Tetragonal InNbPt2 from first principles

InNbPt2 was derived from MgNbPt2 (P4/mmm) by replacing Mg by In.

Method
r2SCAN: meta-GGA DFT (VASP), gave the structure
HSE06: hybrid DFT (VASP), at the r2SCAN geometry
PBEsol: plane-wave DFT (VASP), relaxed for itself
RPA@r2SCAN: random-phase approximation (VASP), at the r2SCAN geometry

Computing times, on virtual CPUs of a shared Intel Xeon server
Method | k-points | One run
r2SCAN (VASP) | 13×13×5 | not given
r2SCAN (GPAW) | 13×13×5 | 2.7 min on 4 CPUs
PBEsol (VASP) | 13×13×5 | not given
TPSS (VASP) | 13×13×5 | not given
SCAN+rVV10 (VASP) | 13×13×5 | not given
HSE06 (VASP) | 14×14×6 | not given
RPA@r2SCAN (VASP) | n/a | not given
One run is the wall time to compute the 4-atom cell from scratch, at fixed geometry with those k-points, plus any analysis of its bands, orbitals and charges, which differs between methods. HSE06 (VASP) takes its exact exchange from every second k-point along each axis. The RPA's time for a cell covers about twenty starts of its program, on the primitive cell and several k-meshes, which count as one run.

The RPA's numerical error is about 5 meV per atom in a crystal with a clear gap and 15 in one without, or at times three times that, so it doesn't resolve smaller differences. The Fermi velocity is from interpolated bands, which at times puts it 10 to 20% too low. HSE06 tends to make a metal's bands too wide and its moments too large, so a GGA is often nearer to measurement. The density of states is a broadened average over interpolated bands, and can be 20% or more from the value at the Fermi level itself.

Structure
{"space_group": "P4/mmm (No. 123)", "abc_angstrom": [2.912, 2.912, 7.991], "angles": [90, 90, 90], "sites": [["In", "1a", 0, 0, 0], ["Nb", "1b", 0, 0, 0.5], ["Pt", "2h", 0.5, 0.5, 0.2589]]}

Properties
Method | Formation energy (eV/atom) | Volume per atom (Å³) | Density of states at E_F (states/eV per atom) | Mean Fermi velocity (10⁵ m/s)
r2SCAN | −0.578 | 16.94 | 0.67 | 4.5
HSE06 | n/a | n/a | 0.54 | 6.0
PBEsol | −0.533 | 16.60 | 0.69 | 4.2
RPA@r2SCAN | −0.569 | n/a | n/a | n/a

It has no band gap in r2SCAN, and the states at the Fermi level are mainly Pt d and Nb d. It has none in HSE06 either.

Stability
At 0 K, the machine-learned potential PET-OMAD-S finds no imaginary vibration in a supercell of 64 atoms.